Orthorhombic Ir4Pt3 from first principles

This crystal was modelled from Rh4Pt3 (Imm2) by replacing Rh by Ir.

We optimised the atoms and lattice with plane-wave PBEsol in VASP, keeping the symmetry. For comparison we relaxed it with the machine-learned potential PET-OMat-S.

Computing times, on virtual CPUs of a shared Intel Xeon server
Method | k-points | One run
PBEsol (VASP) | 13×13×13 | 2.9 min on 8 CPUs
PET-OMat-S | n/a | under 1 s on 1 CPU
One run is the wall time to compute the 7-atom cell from scratch, at fixed geometry with those k-points, plus any analysis of its bands, orbitals and charges, which differs between methods.

The density of states is a broadened average over interpolated bands, and can be 20% or more from the value at the Fermi level itself.

Formation energy (eV/atom): PBEsol gives 0.063, PET-OMat-S gives 0.054
Volume per atom (Å³): PBEsol gives 14.48, PET-OMat-S gives 14.96
Bulk modulus (GPa): PET-OMat-S gives 286
Density of states at E_F (states/eV per atom): PBEsol gives 1.28

It has no band gap in PBEsol, and the states at the Fermi level are mainly Ir d and Pt d.

At 0 K, PET-OMat-S finds no imaginary vibration in a supercell of 56 atoms. In PBEsol it is unstable against its elements.

data_Ir4Pt3
_symmetry_space_group_name_H-M 'Imm2'
_symmetry_Int_Tables_number 44
_cell_length_a 2.737
_cell_length_b 3.856
_cell_length_c 19.204
_cell_angle_alpha 90
_cell_angle_beta 90
_cell_angle_gamma 90
loop_
_atom_site_label
_atom_site_fract_x
_atom_site_fract_y
_atom_site_fract_z
Ir1 0 0 0.9998
Ir2 0 0 0.8618
Ir3 0 0 0.7188
Ir4 0 0 0.4319
Pt1 0 0 0.5728
Pt2 0 0 0.2898
Pt3 0 0 0.1469